Relaxed structures: Sn3PtSe8

Biaxial strain was applied to Sn3PtSe8 in the (0001) plane. Positive strain is tensile. Indices refer to the conventional cell of the ordered crystal (P-3m1). The atoms and the rest of the lattice relaxed, so that the only stress is the imposed one.

Sn3PtSe8 (P-3m1), relaxed in r2SCAN+rVV10 (VASP):
{"group": "P-3m1", "cell": {"a": 3.801, "c": 24.062}, "sites": [["Pt", "1a", 0, 0, 0], ["Se", "2d", "1/3", "2/3", 0.0525], ["Se", "2d", "1/3", "2/3", 0.3049], ["Se", "2d", "1/3", "2/3", 0.5659], ["Se", "2d", "1/3", "2/3", 0.8272], ["Sn", "1b", 0, 0, 0.5], ["Sn", "2c", 0, 0, 0.2389]]}

Sn3PtSe8 (P-3m1), -1.6% biaxial strain in the (0001) plane, relaxed in r2SCAN+rVV10 (VASP):
{"group": "P-3m1", "cell": {"a": 3.741, "c": 24.51}, "sites": [["Pt", "1a", 0, 0, 0], ["Se", "2d", "1/3", "2/3", 0.0529], ["Se", "2d", "1/3", "2/3", 0.3059], ["Se", "2d", "1/3", "2/3", 0.5655], ["Se", "2d", "1/3", "2/3", 0.8253], ["Sn", "1b", 0, 0, 0.5], ["Sn", "2c", 0, 0, 0.2404]]}

Sn3PtSe8 (P-3m1), -1.6% biaxial strain in the (0001) plane, relaxed in rev-vdW-DF2 (VASP):
{"group": "P-3m1", "cell": {"a": 3.786, "c": 23.601}, "sites": [["Pt", "1a", 0, 0, 0], ["Se", "2d", "1/3", "2/3", 0.0546], ["Se", "2d", "1/3", "2/3", 0.3054], ["Se", "2d", "1/3", "2/3", 0.569], ["Se", "2d", "1/3", "2/3", 0.8328], ["Sn", "1b", 0, 0, 0.5], ["Sn", "2c", 0, 0, 0.2366]]}

Sn3PtSe8 (P-3m1), -0.8% biaxial strain in the (0001) plane, relaxed in r2SCAN+rVV10 (VASP):
{"group": "P-3m1", "cell": {"a": 3.771, "c": 24.298}, "sites": [["Pt", "1a", 0, 0, 0], ["Se", "2d", "1/3", "2/3", 0.0527], ["Se", "2d", "1/3", "2/3", 0.3056], ["Se", "2d", "1/3", "2/3", 0.5657], ["Se", "2d", "1/3", "2/3", 0.8259], ["Sn", "1b", 0, 0, 0.5], ["Sn", "2c", 0, 0, 0.2399]]}

Sn3PtSe8 (P-3m1), -0.8% biaxial strain in the (0001) plane, relaxed in rev-vdW-DF2 (VASP):
{"group": "P-3m1", "cell": {"a": 3.817, "c": 23.357}, "sites": [["Pt", "1a", 0, 0, 0], ["Se", "2d", "1/3", "2/3", 0.0545], ["Se", "2d", "1/3", "2/3", 0.3051], ["Se", "2d", "1/3", "2/3", 0.5693], ["Se", "2d", "1/3", "2/3", 0.8337], ["Sn", "1b", 0, 0, 0.5], ["Sn", "2c", 0, 0, 0.236]]}

Sn3PtSe8 (P-3m1), +0.8% biaxial strain in the (0001) plane, relaxed in r2SCAN+rVV10 (VASP):
{"group": "P-3m1", "cell": {"a": 3.832, "c": 23.823}, "sites": [["Pt", "1a", 0, 0, 0], ["Se", "2d", "1/3", "2/3", 0.0524], ["Se", "2d", "1/3", "2/3", 0.3045], ["Se", "2d", "1/3", "2/3", 0.5662], ["Se", "2d", "1/3", "2/3", 0.828], ["Sn", "1b", 0, 0, 0.5], ["Sn", "2c", 0, 0, 0.2383]]}

Sn3PtSe8 (P-3m1), +0.8% biaxial strain in the (0001) plane, relaxed in rev-vdW-DF2 (VASP):
{"group": "P-3m1", "cell": {"a": 3.878, "c": 22.841}, "sites": [["Pt", "1a", 0, 0, 0], ["Se", "2d", "1/3", "2/3", 0.0543], ["Se", "2d", "1/3", "2/3", 0.3044], ["Se", "2d", "1/3", "2/3", 0.5701], ["Se", "2d", "1/3", "2/3", 0.8359], ["Sn", "1b", 0, 0, 0.5], ["Sn", "2c", 0, 0, 0.2346]]}

Sn3PtSe8 (P-3m1), +1.6% biaxial strain in the (0001) plane, relaxed in r2SCAN+rVV10 (VASP):
{"group": "P-3m1", "cell": {"a": 3.862, "c": 23.571}, "sites": [["Pt", "1a", 0, 0, 0], ["Se", "2d", "1/3", "2/3", 0.0523], ["Se", "2d", "1/3", "2/3", 0.3041], ["Se", "2d", "1/3", "2/3", 0.5665], ["Se", "2d", "1/3", "2/3", 0.829], ["Sn", "1b", 0, 0, 0.5], ["Sn", "2c", 0, 0, 0.2376]]}

Sn3PtSe8 (P-3m1), +1.6% biaxial strain in the (0001) plane, relaxed in rev-vdW-DF2 (VASP):
{"group": "P-3m1", "cell": {"a": 3.909, "c": 22.56}, "sites": [["Pt", "1a", 0, 0, 0], ["Se", "2d", "1/3", "2/3", 0.0543], ["Se", "2d", "1/3", "2/3", 0.3044], ["Se", "2d", "1/3", "2/3", 0.5705], ["Se", "2d", "1/3", "2/3", 0.8367], ["Sn", "1b", 0, 0, 0.5], ["Sn", "2c", 0, 0, 0.2342]]}

Sn3PtSe8 (P-3m1), +1.6% biaxial strain in the (0001) plane, other dimensions held, relaxed in r2SCAN+rVV10 (VASP):
{"group": "P-3m1", "cell": {"a": 3.862, "c": 24.064}, "sites": [["Pt", "1a", 0, 0, 0], ["Se", "2d", "1/3", "2/3", 0.0513], ["Se", "2d", "1/3", "2/3", 0.303], ["Se", "2d", "1/3", "2/3", 0.5652], ["Se", "2d", "1/3", "2/3", 0.8276], ["Sn", "1b", 0, 0, 0.5], ["Sn", "2c", 0, 0, 0.2377]]}

Sn3PtSe8 (P-3m1), +1.6% biaxial strain in the (0001) plane, other dimensions held, relaxed in rev-vdW-DF2 (VASP):
{"group": "P-3m1", "cell": {"a": 3.909, "c": 23.102}, "sites": [["Pt", "1a", 0, 0, 0], ["Se", "2d", "1/3", "2/3", 0.0532], ["Se", "2d", "1/3", "2/3", 0.3019], ["Se", "2d", "1/3", "2/3", 0.569], ["Se", "2d", "1/3", "2/3", 0.8363], ["Sn", "1b", 0, 0, 0.5], ["Sn", "2c", 0, 0, 0.2332]]}
